Relaxed structures: Ag3PS4

In Ag3PS4, one Ag atom in 12 (site 1 of 2) was replaced by Cr, Zr or Ta. All runs used one cell of 32 atoms, in which the atoms and the lattice relaxed.

Cr substituting for Ag (site 1 of 2) in Ag3PS4 (Pmn21), 1 in 12, spin-polarized, relaxed in HSE06:
32
Lattice="0 6.8654 6.5638 0 -6.8922 6.5929 7.7206 -0.0134 6.5784" pbc="T T T"
S 0 -0.611 2.612
P 0 1.271 3.426
Ag 1.78 -2.124 3.612
S 0 -5.649 5.481
S 0 1.218 5.482
S 3.9 0.615 5.992
S 2.119 -2.225 6.113
Ag 0 5.807 6.594
Cr 0 -0.966 6.685
P 3.86 -1.29 6.751
Ag 1.969 -4.694 6.868
Ag 2.004 2.083 6.869
S 3.881 -1.336 8.793
S 3.84 5.543 8.779
S 0 -0.619 9.169
S 1.688 -4.62 9.391
S 1.689 2.272 9.372
S 6.032 2.259 9.376
Ag 3.863 -5.95 10.01
Ag 3.858 0.929 9.995
P 0 1.274 10.003
Ag 1.801 -2.133 10.139
Ag 5.92 4.746 10.125
Ag 5.941 -2.137 10.19
S 2.216 -2.342 12.637
S 3.821 0.601 12.57
S 5.505 4.537 12.623
S 5.602 -2.239 12.692
P 3.86 -1.303 13.329
Ag 5.751 -4.708 13.447
Ag 5.716 2.07 13.448
S 6.031 2.259 15.951

Cr substituting for Ag (site 1 of 2) in Ag3PS4 (Pmn21), 1 in 12, spin-polarized, relaxed in PBEsol:
32
Lattice="0 6.7165 6.3779 0 -6.8092 6.4765 7.5132 -0.0464 6.4272" pbc="T T T"
S 0 -0.591 2.346
P 0 1.238 3.296
Ag 1.629 -2.023 3.518
S 0 1.168 5.385
S 0 -5.657 5.454
S 3.876 0.608 5.855
S 1.966 -2.191 5.955
Ag 0 5.477 6.099
Cr 0 -0.932 6.496
P 3.756 -1.298 6.637
Ag 1.852 -4.553 6.739
Ag 1.973 1.902 6.766
S 3.77 5.376 8.642
S 3.743 -1.387 8.692
S 0 -0.666 8.859
S 1.709 -4.538 9.201
S 5.808 -4.516 9.232
S 1.705 2.247 9.183
S 5.805 2.224 9.151
Ag 3.752 -5.905 9.828
Ag 3.761 0.858 9.779
P 0 1.23 9.782
Ag 5.885 -2.07 9.945
Ag 5.896 4.632 9.94
Ag 1.617 -2.131 9.989
S 3.637 0.561 12.283
S 5.341 4.257 12.323
S 2.173 -2.506 12.372
S 5.548 -2.237 12.382
P 3.757 -1.345 13.064
Ag 5.662 -4.599 13.166
Ag 5.541 1.855 13.193

Cr substituting for Ag (site 1 of 2) in Ag3PS4 (Pmn21), 1 in 12, spin-polarized, relaxed in r2SCAN:
32
Lattice="0 6.8536 6.468 0 -6.9233 6.5417 7.6174 -0.0348 6.5049" pbc="T T T"
S 0 -0.532 2.43
P 0 1.297 3.37
Ag 1.637 -2.043 3.582
S 0 1.191 5.438
S 0 -5.722 5.476
S 3.892 0.546 5.904
S 2.043 -2.269 6.053
Ag 0 5.635 6.237
Cr 0 -0.999 6.549
P 3.805 -1.343 6.709
Ag 1.956 -4.71 6.828
Ag 2.038 1.971 6.843
S 3.807 5.498 8.717
S 3.811 -1.39 8.754
S 0 -0.587 8.977
S 1.693 -4.59 9.33
S 1.691 2.314 9.303
S 5.925 2.298 9.293
Ag 3.812 0.917 9.837
Ag 3.806 -5.971 9.873
P 0 1.291 9.904
Ag 1.642 -2.108 10.094
Ag 5.98 -2.078 10.087
Ag 5.975 4.78 10.058
S 3.725 0.511 12.409
S 2.211 -2.499 12.522
S 5.406 4.389 12.485
S 5.575 -2.304 12.558
P 3.812 -1.378 13.214
Ag 5.661 -4.744 13.333
Ag 5.579 1.936 13.348
S 5.926 2.279 15.808

Zr substituting for Ag (site 1 of 2) in Ag3PS4 (Pmn21), 1 in 12, spin-polarized, relaxed in HSE06:
32
Lattice="0 6.853 6.948 0 -6.7548 6.8448 7.6478 0.0491 6.8964" pbc="T T T"
S 0 -0.57 2.459
P 0 1.275 3.483
Ag 1.607 -1.967 3.765
S 0 -5.548 5.69
S 3.83 0.713 6.15
S 1.989 -2.087 6.295
S 0 1.12 6.665
Ag 0 5.733 6.907
Ag 1.969 -4.588 7.019
P 3.819 -1.158 6.976
Zr 0 -1.004 7.471
Ag 2.134 2.192 7.463
S 3.852 -1.167 9.01
S 1.675 -4.466 9.492
S 5.973 2.338 9.543
S 5.934 -4.442 9.943
S 0 -0.611 10.001
S 1.714 2.362 9.994
Ag 3.675 -5.779 10.396
Ag 3.973 1.025 10.448
Ag 2.034 -2.229 10.596
P 0 1.417 10.609
Ag 5.614 4.575 10.647
Ag 6.041 -1.918 10.662
S 3.818 0.762 13.046
S 2.262 -2.238 13.138
S 5.659 -2.038 13.191
S 5.386 4.566 13.189
Ag 5.678 -4.539 13.915
P 3.828 -1.109 13.872
Ag 5.514 2.241 14.36
S 3.796 -1.118 15.906

Zr substituting for Ag (site 1 of 2) in Ag3PS4 (Pmn21), 1 in 12, spin-polarized, relaxed in PBEsol:
32
Lattice="0 6.7265 6.7396 0 -6.6178 6.6279 7.5621 0.0544 6.6838" pbc="T T T"
S 0 -0.537 2.354
P 0 1.265 3.467
Ag 1.5 -1.929 3.688
S 0 -5.42 5.559
S 3.817 0.768 5.954
S 1.999 -2.118 6.069
S 0 0.98 6.528
Ag 0 5.614 6.658
Ag 1.934 -4.488 6.837
P 3.86 -1.125 6.781
Zr 0 -1.181 7.243
Ag 2.097 2.15 7.165
S 3.967 -1.156 8.838
S 3.595 5.516 8.894
S 1.696 -4.337 9.259
S 5.866 2.335 9.315
S 5.826 -4.306 9.578
S 1.736 2.366 9.634
S 0 -0.642 9.702
Ag 3.69 -5.654 10.065
Ag 3.872 1.019 10.121
Ag 2.032 -2.054 10.157
Ag 5.53 4.619 10.213
P 0 1.425 10.256
Ag 6.062 -1.874 10.372
S 3.745 0.823 12.638
S 2.128 -2.192 12.675
S 5.434 4.481 12.73
S 5.563 -2.063 12.752
Ag 5.628 -4.433 13.521
P 3.702 -1.07 13.465
Ag 5.465 2.204 13.848

Zr substituting for Ag (site 1 of 2) in Ag3PS4 (Pmn21), 1 in 12, spin-polarized, relaxed in r2SCAN:
32
Lattice="0 6.8344 6.9258 0 -6.6891 6.7762 7.5999 0.0727 6.851" pbc="T T T"
S 0 -0.545 2.361
P 0 1.262 3.463
Ag 1.559 -1.879 3.765
S 0 -5.508 5.664
S 3.827 0.733 6.081
S 1.96 -2.074 6.234
S 0 1.174 6.65
Ag 0 5.638 6.806
P 3.828 -1.137 6.926
Ag 1.979 -4.538 6.979
Zr 0 -0.983 7.403
Ag 2.184 2.154 7.462
S 3.869 -1.15 8.967
S 3.731 5.612 9.042
S 1.681 -4.377 9.434
S 5.919 2.385 9.509
S 5.881 -4.334 9.874
S 0 -0.565 9.923
S 1.719 2.427 9.949
Ag 3.673 -5.723 10.276
Ag 3.927 1.039 10.35
Ag 2.002 -2.129 10.512
Ag 6.041 -1.806 10.616
P 0 1.476 10.562
Ag 5.598 4.633 10.587
S 3.773 0.805 12.932
S 2.225 -2.226 13.031
S 5.64 -2.002 13.085
S 5.375 4.536 13.106
Ag 5.621 -4.466 13.83
P 3.772 -1.065 13.777
Ag 5.416 2.227 14.313

Ta substituting for Ag (site 1 of 2) in Ag3PS4 (Pmn21), 1 in 12, relaxed in HSE06:
32
Lattice="0 7.2191 6.6625 0 -7.2175 6.6605 7.6053 0.0008 6.6615" pbc="T T T"
S 0 -0.449 2.442
Ag 1.577 -2.018 3.523
P 0 1.393 3.479
S 3.902 0.665 6
S 2.131 -2.238 6.08
Ag 0 6.245 6.543
S 0 0.736 6.702
Ag 1.654 -4.733 6.814
P 3.882 -1.183 6.843
Ta 0 -1.434 6.932
Ag 2.269 2.059 7.295
S 3.795 -1.171 8.866
S 0 -1.685 9.099
S 1.713 -4.895 9.286
S 5.893 2.323 9.287
S 5.91 -4.495 9.632
S 1.695 2.724 9.633
Ag 3.884 -6.029 10.008
Ag 3.721 1.189 10.009
P 0 1.485 9.959
Ag 6.028 -2.018 10.184
Ag 2.162 -2.629 10.307
Ag 5.444 4.589 10.308
S 0 1.305 12.073
S 5.474 -2.238 12.742
S 3.703 0.666 12.662
S 2.21 -2.379 12.82
S 5.395 4.84 12.821
Ag 5.951 -4.733 13.476
P 3.724 -1.182 13.505
Ag 5.336 2.06 13.957
S 3.81 -1.171 15.527

Ta substituting for Ag (site 1 of 2) in Ag3PS4 (Pmn21), 1 in 12, relaxed in PBEsol:
32
Lattice="0 6.8806 6.4265 0 -6.9856 6.5401 7.5176 -0.0525 6.4833" pbc="T T T"
S 0 -0.489 2.385
P 0 1.362 3.437
Ag 1.492 -1.936 3.609
S 3.944 0.66 5.842
S 2.16 -2.28 5.941
Ag 0 5.819 6.35
Ag 1.534 -4.614 6.632
S 0 0.713 6.563
Ta 0 -1.5 6.66
P 3.911 -1.195 6.715
Ag 2.235 2.03 6.945
S 3.662 5.716 8.7
S 3.855 -1.217 8.757
S 0 -1.668 8.861
S 5.794 2.181 9.011
S 1.723 -4.753 9.068
S 1.697 2.537 9.313
S 5.821 -4.396 9.37
P 0 1.261 9.535
Ag 3.851 -5.833 9.822
Ag 3.667 1.1 9.765
Ag 2.112 -2.495 10.017
Ag 5.406 4.438 9.96
Ag 6.026 -1.988 10.093
S 0 1.002 11.667
S 3.574 0.608 12.325
S 5.357 -2.333 12.424
S 5.417 4.453 12.416
S 2.101 -2.48 12.473
Ag 5.983 -4.667 13.116
P 3.607 -1.248 13.199
Ag 5.283 1.978 13.428

Ta substituting for Ag (site 1 of 2) in Ag3PS4 (Pmn21), 1 in 12, relaxed in r2SCAN:
32
Lattice="0 7.1145 6.5815 0 -7.1523 6.622 7.5643 -0.0189 6.6018" pbc="T T T"
S 0 -0.45 2.39
P 0 1.391 3.448
Ag 1.516 -1.95 3.609
S 3.934 0.633 5.935
S 2.13 -2.273 6.044
Ag 0 6.046 6.439
S 0 0.735 6.646
Ag 1.585 -4.707 6.74
P 3.902 -1.205 6.812
Ta 0 -1.454 6.852
Ag 2.292 2.056 7.173
S 3.822 -1.189 8.839
S 3.742 5.944 8.818
S 0 -1.68 9.038
S 1.723 -4.846 9.208
S 5.842 2.287 9.188
S 5.874 -4.433 9.544
S 1.69 2.701 9.524
P 0 1.435 9.803
Ag 3.891 -5.957 9.922
Ag 3.673 1.176 9.901
Ag 2.15 -2.579 10.222
Ag 6.049 -1.969 10.211
Ag 5.414 4.555 10.202
S 0 1.155 11.915
S 3.63 0.614 12.537
S 5.435 -2.292 12.646
S 2.169 -2.462 12.72
S 5.396 4.671 12.7
Ag 5.979 -4.726 13.342
P 3.662 -1.224 13.414
Ag 5.272 2.037 13.774
